Orthorhombic Ta2W2CN3 from first principles

The starting structure is that of WN (P-6m2), with 1/2 of the W replaced by Ta and 1/4 of the N replaced by C in one ordered arrangement.

Method
r2SCAN: meta-GGA DFT (VASP), gave the structure
PET-OMat-S: machine-learned potential, relaxed for itself

Computing times, on virtual CPUs of a shared Intel Xeon server
Method | k-points | One run
r2SCAN (VASP) | 12×12×12 | not given
r2SCAN (GPAW) | 12×12×12 | 28 min on 8 CPUs
PET-OMat-S | n/a | under 1 s on 1 CPU
One run is the wall time to compute the 8-atom cell from scratch, at fixed geometry with those k-points, plus any analysis of its bands, orbitals and charges, which differs between methods.

The formation energy's elemental references include diamond-cubic C. The density of states is a broadened average over interpolated bands, and can be 20% or more from the value at the Fermi level itself.

Structure
The crystal is orthorhombic, Imm2 (No. 44), with a = 2.932 Å, b = 11.439 Å, c = 5.057 Å. Its sites are C 2b (0, 1/2, 0.328); N 2a (0, 0, 0.332), 4d (0, 0.2486, 0.335); Ta 4d (0, 0.1246, 0); W 4d (0, 0.3758, 0.001).

Properties
Method | Formation energy (eV/atom) | Volume per atom (Å³) | Bulk modulus (GPa) | Density of states at E_F (states/eV per atom)
r2SCAN | −0.748 | 10.60 | n/a | 0.25
PET-OMat-S | −0.668 | 10.74 | 346 | n/a

It has no band gap in r2SCAN, and the states at the Fermi level are mainly W d and Ta d.

Stability
At 0 K, PET-OMat-S finds no imaginary vibration in a supercell of 32 atoms.